Relaxed structures: BPSe4

One point defect at a time was put into BPSe4: P vacancy; H interstitial. The perfect cell has 30 atoms. Its lattice was held, and the atoms relaxed.

BPSe4 (I-4), relaxed in r2SCAN (VASP):
{"group": "I-4", "cell": {"a": 5.706, "c": 8.535}, "sites": [["B", "2a", 0, 0, 0], ["P", "2c", 0, 0.5, 0.25], ["Se", "8g", 0.2114, 0.2343, 0.1181]]}

A neutral P vacancy in BPSe4 (I-4), 30-atom cell, spin-polarized, relaxed in r2SCAN (VASP):
{"group": "I-4", "cell": {"a": 12.759, "c": 8.535}, "sites": [["B", "2c", 0, 0.5, 0.25], ["B", "8g", 0.0901, 0.1804, 0.739], ["P", "8g", 0.1127, 0.6907, 0.5116], ["Se", "8g", 0.0312, 0.91, 0.8252], ["Se", "8g", 0.0335, 0.3229, 0.6597], ["Se", "8g", 0.0429, 0.3665, 0.1281], ["Se", "8g", 0.068, 0.84, 0.3961], ["Se", "8g", 0.2167, 0.2309, 0.8753]]}

A neutral P vacancy in BPSe4 (I-4), 30-atom cell, spin-polarized, relaxed in PBEsol (GPAW):
{"group": "I-4", "cell": {"a": 12.533, "c": 8.481}, "sites": [["B", "2a", 0, 0, 0], ["B", "8g", 0.09, 0.6789, 0.4901], ["P", "8g", 0.1127, 0.1907, 0.2626], ["Se", "8g", 0.0337, 0.4089, 0.5811], ["Se", "8g", 0.0376, 0.8245, 0.4107], ["Se", "8g", 0.0398, 0.8635, 0.8785], ["Se", "8g", 0.0618, 0.3415, 0.1434], ["Se", "8g", 0.2207, 0.7279, 0.623]]}

A neutral H interstitial in BPSe4 (I-4), 30-atom cell, spin-polarized, relaxed in r2SCAN (VASP):
31
Lattice="0 0 8.5354 -8.5592 2.8531 -4.2677 -2.8531 -8.5592 4.2677" pbc="T T T"
Se -4.337 0.917 -1.112
Se -6.857 -1.367 -1.008
B -5.586 -0.186 0.088
Se -7.043 -4.371 0.901
Se -6.921 1.166 0.94
Se -4.36 -1.359 1.241
P -8.584 -5.485 2.133
P -8.488 0.054 2.115
P -2.824 -0.034 2.189
Se -9.85 -3.949 3.166
Se -4.026 -4.191 3.309
Se -1.585 -1.501 3.326
Se -7.324 -1.433 3.306
H -6.822 -6.65 4.187
B -2.8 -2.853 4.283
B -8.608 -2.74 4.251
Se -7.304 -4.025 5.239
Se -4.2 -7.367 5.284
Se -1.449 -4.036 5.286
Se -4.194 -1.68 5.251
Se -9.895 -1.547 5.329
Se -7.179 1.759 5.283
P -5.707 -2.899 6.364
Se -4.482 -4.404 7.453
Se -10.195 -4.337 7.508
Se -1.17 -1.283 7.457
Se -6.9 -7.051 7.553
B -11.397 -5.677 8.511
B -5.719 -5.654 8.523
Se -4.383 -6.852 9.554
P -2.838 -5.667 10.667

A neutral H interstitial in BPSe4 (I-4), 30-atom cell, spin-polarized, relaxed in PBEsol (GPAW):
31
Lattice="0 0 8.4811 -8.4071 2.8024 -4.2406 -2.8024 -8.4071 4.2406" pbc="T T T"
Se -4.207 0.882 -1.135
Se -6.794 -1.331 -0.997
B -5.489 -0.177 0.071
Se -6.913 -4.255 0.907
Se -6.782 1.201 0.908
Se -4.29 -1.378 1.211
P -8.334 0.059 2.099
P -8.424 -5.416 2.165
P -2.773 -0.027 2.175
Se -9.739 -3.859 3.148
Se -4.008 -4.107 3.294
Se -1.508 -1.486 3.315
Se -7.142 -1.419 3.291
H -6.634 -6.508 4.148
B -8.466 -2.683 4.219
B -2.755 -2.802 4.255
Se -7.216 -4.01 5.197
Se -1.436 -4.013 5.246
Se -4.134 -1.604 5.191
Se -7.055 1.663 5.25
Se -4.103 -7.179 5.251
Se -9.713 -1.46 5.291
P -5.62 -2.861 6.321
Se -4.355 -4.34 7.419
Se -1.199 -1.237 7.414
Se -6.833 -6.915 7.521
Se -9.952 -4.268 7.486
B -11.187 -5.577 8.467
B -5.619 -5.554 8.479
Se -4.313 -6.787 9.482
P -2.783 -5.572 10.603
